Relaxed structures: V4CrMn3

In V4CrMn3, one Cr atom in 4 was replaced by Nb, Mo or W. All runs used one cell of 32 atoms, in which the atoms and the lattice relaxed.

V4CrMn3 (P4/mmm), relaxed in PBEsol:
{"group": "P4/mmm", "cell": {"a": 2.845, "c": 11.411}, "sites": [["Cr", "1c", 0.5, 0.5, 0], ["Mn", "1d", 0.5, 0.5, 0.5], ["Mn", "2h", 0.5, 0.5, 0.2519], ["V", "2g", 0, 0, 0.1263], ["V", "2g", 0, 0, 0.3755]]}

V4CrMn3 (P4/mmm), relaxed in r2SCAN+rVV10:
{"group": "P4/mmm", "cell": {"a": 2.855, "c": 11.456}, "sites": [["Cr", "1c", 0.5, 0.5, 0], ["Mn", "1d", 0.5, 0.5, 0.5], ["Mn", "2h", 0.5, 0.5, 0.2523], ["V", "2g", 0, 0, 0.1266], ["V", "2g", 0, 0, 0.3755]]}

V4CrMn3 (P4/mmm), relaxed in HSE06:
{"group": "P4/mmm", "cell": {"a": 2.846, "c": 11.431}, "sites": [["Cr", "1c", 0.5, 0.5, 0], ["Mn", "1d", 0.5, 0.5, 0.5], ["Mn", "2h", 0.5, 0.5, 0.2531], ["V", "2g", 0, 0, 0.1262], ["V", "2g", 0, 0, 0.3753]]}

V4CrMn3 (P4/mmm), relaxed in HISS:
{"group": "P4/mmm", "cell": {"a": 2.838, "c": 11.405}, "sites": [["Cr", "1c", 0.5, 0.5, 0], ["Mn", "1d", 0.5, 0.5, 0.5], ["Mn", "2h", 0.5, 0.5, 0.2531], ["V", "2g", 0, 0, 0.126], ["V", "2g", 0, 0, 0.3752]]}

Nb substituting for Cr in V4CrMn3 (P4/mmm), 1 in 4, relaxed in r2SCAN:
{"group": "I4/mmm", "cell": {"a": 5.754, "c": 23.153}, "sites": [["Cr", "2a", 0, 0, 0], ["Cr", "4c", 0, 0.5, 0], ["Mn", "4d", 0, 0.5, 0.25], ["Mn", "4e", 0, 0, 0.1269], ["Mn", "4e", 0, 0, 0.2496], ["Mn", "4e", 0, 0, 0.3721], ["Mn", "8g", 0, 0.5, 0.1272], ["Nb", "2b", 0, 0, 0.5], ["V", "16m", 0.245, 0.245, 0.0654], ["V", "16m", 0.2495, 0.2495, 0.3115]]}

Nb substituting for Cr in V4CrMn3 (P4/mmm), 1 in 4, relaxed in PBEsol:
{"group": "I4/mmm", "cell": {"a": 5.721, "c": 22.998}, "sites": [["Cr", "2b", 0, 0, 0.5], ["Cr", "4c", 0, 0.5, 0], ["Mn", "4d", 0, 0.5, 0.25], ["Mn", "4e", 0, 0, 0.1278], ["Mn", "4e", 0, 0, 0.2505], ["Mn", "4e", 0, 0, 0.3733], ["Mn", "8g", 0, 0.5, 0.127], ["Nb", "2a", 0, 0, 0], ["V", "16m", 0.2453, 0.2453, 0.4348], ["V", "16m", 0.2495, 0.2495, 0.1885]]}

Nb substituting for Cr in V4CrMn3 (P4/mmm), 1 in 4, relaxed in r2SCAN+rVV10:
{"group": "I4/mmm", "cell": {"a": 5.74, "c": 23.097}, "sites": [["Cr", "2a", 0, 0, 0], ["Cr", "4c", 0, 0.5, 0], ["Mn", "4d", 0, 0.5, 0.25], ["Mn", "4e", 0, 0, 0.1269], ["Mn", "4e", 0, 0, 0.2497], ["Mn", "4e", 0, 0, 0.3721], ["Mn", "8g", 0, 0.5, 0.1272], ["Nb", "2b", 0, 0, 0.5], ["V", "16m", 0.2451, 0.2451, 0.0654], ["V", "16m", 0.2495, 0.2495, 0.3115]]}

Nb substituting for Cr in V4CrMn3 (P4/mmm), 1 in 4, relaxed in HSE06:
{"group": "I4/mmm", "cell": {"a": 5.724, "c": 23.05}, "sites": [["Cr", "2a", 0, 0, 0], ["Cr", "4c", 0, 0.5, 0], ["Mn", "4d", 0, 0.5, 0.25], ["Mn", "4e", 0, 0, 0.1271], ["Mn", "4e", 0, 0, 0.2498], ["Mn", "4e", 0, 0, 0.372], ["Mn", "8g", 0, 0.5, 0.1274], ["Nb", "2b", 0, 0, 0.5], ["V", "16m", 0.244, 0.244, 0.0654], ["V", "16m", 0.2492, 0.2492, 0.3116]]}

Nb substituting for Cr in V4CrMn3 (P4/mmm), 1 in 4, relaxed in HISS:
{"group": "I4/mmm", "cell": {"a": 5.711, "c": 22.998}, "sites": [["Cr", "2a", 0, 0, 0], ["Cr", "4c", 0, 0.5, 0], ["Mn", "4d", 0, 0.5, 0.25], ["Mn", "4e", 0, 0, 0.1272], ["Mn", "4e", 0, 0, 0.2499], ["Mn", "4e", 0, 0, 0.3721], ["Mn", "8g", 0, 0.5, 0.1273], ["Nb", "2b", 0, 0, 0.5], ["V", "16m", 0.2434, 0.2434, 0.0655], ["V", "16m", 0.2491, 0.2491, 0.3116]]}

Mo substituting for Cr in V4CrMn3 (P4/mmm), 1 in 4, relaxed in r2SCAN:
{"group": "I4/mmm", "cell": {"a": 5.746, "c": 23.078}, "sites": [["Cr", "2b", 0, 0, 0.5], ["Cr", "4c", 0, 0.5, 0], ["Mn", "4d", 0, 0.5, 0.25], ["Mn", "4e", 0, 0, 0.1274], ["Mn", "4e", 0, 0, 0.2502], ["Mn", "4e", 0, 0, 0.3733], ["Mn", "8g", 0, 0.5, 0.1267], ["Mo", "2a", 0, 0, 0], ["V", "16m", 0.247, 0.247, 0.4355], ["V", "16m", 0.2497, 0.2497, 0.1882]]}

Mo substituting for Cr in V4CrMn3 (P4/mmm), 1 in 4, relaxed in PBEsol:
{"group": "I4/mmm", "cell": {"a": 5.714, "c": 22.926}, "sites": [["Cr", "2b", 0, 0, 0.5], ["Cr", "4c", 0, 0.5, 0], ["Mn", "4d", 0, 0.5, 0.25], ["Mn", "4e", 0, 0, 0.1273], ["Mn", "4e", 0, 0, 0.2502], ["Mn", "4e", 0, 0, 0.3735], ["Mn", "8g", 0, 0.5, 0.1266], ["Mo", "2a", 0, 0, 0], ["V", "16m", 0.247, 0.247, 0.4357], ["V", "16m", 0.2497, 0.2497, 0.1882]]}

Mo substituting for Cr in V4CrMn3 (P4/mmm), 1 in 4, relaxed in r2SCAN+rVV10:
{"group": "I4/mmm", "cell": {"a": 5.733, "c": 23.021}, "sites": [["Cr", "2a", 0, 0, 0], ["Cr", "4c", 0, 0.5, 0], ["Mn", "4d", 0, 0.5, 0.25], ["Mn", "4e", 0, 0, 0.1267], ["Mn", "4e", 0, 0, 0.2498], ["Mn", "4e", 0, 0, 0.3726], ["Mn", "8g", 0, 0.5, 0.1267], ["Mo", "2b", 0, 0, 0.5], ["V", "16m", 0.247, 0.247, 0.0645], ["V", "16m", 0.2497, 0.2497, 0.3118]]}

Mo substituting for Cr in V4CrMn3 (P4/mmm), 1 in 4, relaxed in HSE06:
{"group": "I4/mmm", "cell": {"a": 5.716, "c": 22.97}, "sites": [["Cr", "2a", 0, 0, 0], ["Cr", "4c", 0, 0.5, 0], ["Mn", "4d", 0, 0.5, 0.25], ["Mn", "4e", 0, 0, 0.127], ["Mn", "4e", 0, 0, 0.2499], ["Mn", "4e", 0, 0, 0.3723], ["Mn", "8g", 0, 0.5, 0.1271], ["Mo", "2b", 0, 0, 0.5], ["V", "16m", 0.2467, 0.2467, 0.0643], ["V", "16m", 0.2495, 0.2495, 0.3119]]}

Mo substituting for Cr in V4CrMn3 (P4/mmm), 1 in 4, relaxed in HISS:
{"group": "I4/mmm", "cell": {"a": 5.701, "c": 22.921}, "sites": [["Cr", "2a", 0, 0, 0], ["Cr", "4c", 0, 0.5, 0], ["Mn", "4d", 0, 0.5, 0.25], ["Mn", "4e", 0, 0, 0.127], ["Mn", "4e", 0, 0, 0.2499], ["Mn", "4e", 0, 0, 0.3723], ["Mn", "8g", 0, 0.5, 0.1272], ["Mo", "2b", 0, 0, 0.5], ["V", "16m", 0.2465, 0.2465, 0.0643], ["V", "16m", 0.2495, 0.2495, 0.312]]}

W substituting for Cr in V4CrMn3 (P4/mmm), 1 in 4, relaxed in r2SCAN:
{"group": "I4/mmm", "cell": {"a": 5.748, "c": 23.098}, "sites": [["Cr", "2a", 0, 0, 0], ["Cr", "4c", 0, 0.5, 0], ["Mn", "4d", 0, 0.5, 0.25], ["Mn", "4e", 0, 0, 0.1268], ["Mn", "4e", 0, 0, 0.2498], ["Mn", "4e", 0, 0, 0.3727], ["Mn", "8g", 0, 0.5, 0.1269], ["V", "16m", 0.2462, 0.2462, 0.0647], ["V", "16m", 0.2497, 0.2497, 0.3117], ["W", "2b", 0, 0, 0.5]]}

W substituting for Cr in V4CrMn3 (P4/mmm), 1 in 4, relaxed in PBEsol:
{"group": "I4/mmm", "cell": {"a": 5.717, "c": 22.945}, "sites": [["Cr", "2a", 0, 0, 0], ["Cr", "4c", 0, 0.5, 0], ["Mn", "4d", 0, 0.5, 0.25], ["Mn", "4e", 0, 0, 0.1267], ["Mn", "4e", 0, 0, 0.2498], ["Mn", "4e", 0, 0, 0.3729], ["Mn", "8g", 0, 0.5, 0.1268], ["V", "16m", 0.2463, 0.2463, 0.0646], ["V", "16m", 0.2497, 0.2497, 0.3117], ["W", "2b", 0, 0, 0.5]]}

W substituting for Cr in V4CrMn3 (P4/mmm), 1 in 4, relaxed in r2SCAN+rVV10:
{"group": "I4/mmm", "cell": {"a": 5.735, "c": 23.041}, "sites": [["Cr", "2a", 0, 0, 0], ["Cr", "4c", 0, 0.5, 0], ["Mn", "4d", 0, 0.5, 0.25], ["Mn", "4e", 0, 0, 0.1269], ["Mn", "4e", 0, 0, 0.2498], ["Mn", "4e", 0, 0, 0.3728], ["Mn", "8g", 0, 0.5, 0.1269], ["V", "16m", 0.2462, 0.2462, 0.0647], ["V", "16m", 0.2497, 0.2497, 0.3117], ["W", "2b", 0, 0, 0.5]]}

W substituting for Cr in V4CrMn3 (P4/mmm), 1 in 4, relaxed in HSE06:
{"group": "I4/mmm", "cell": {"a": 5.719, "c": 22.993}, "sites": [["Cr", "2a", 0, 0, 0], ["Cr", "4c", 0, 0.5, 0], ["Mn", "4d", 0, 0.5, 0.25], ["Mn", "4e", 0, 0, 0.1271], ["Mn", "4e", 0, 0, 0.2499], ["Mn", "4e", 0, 0, 0.3724], ["Mn", "8g", 0, 0.5, 0.1272], ["V", "16m", 0.2458, 0.2458, 0.0647], ["V", "16m", 0.2494, 0.2494, 0.3118], ["W", "2b", 0, 0, 0.5]]}

W substituting for Cr in V4CrMn3 (P4/mmm), 1 in 4, relaxed in HISS:
{"group": "I4/mmm", "cell": {"a": 5.704, "c": 22.952}, "sites": [["Cr", "2b", 0, 0, 0.5], ["Cr", "4c", 0, 0.5, 0], ["Mn", "4d", 0, 0.5, 0.25], ["Mn", "4e", 0, 0, 0.1277], ["Mn", "4e", 0, 0, 0.2501], ["Mn", "4e", 0, 0, 0.3727], ["Mn", "8g", 0, 0.5, 0.1274], ["V", "16m", 0.2457, 0.2457, 0.4353], ["V", "16m", 0.2494, 0.2494, 0.1881], ["W", "2a", 0, 0, 0]]}
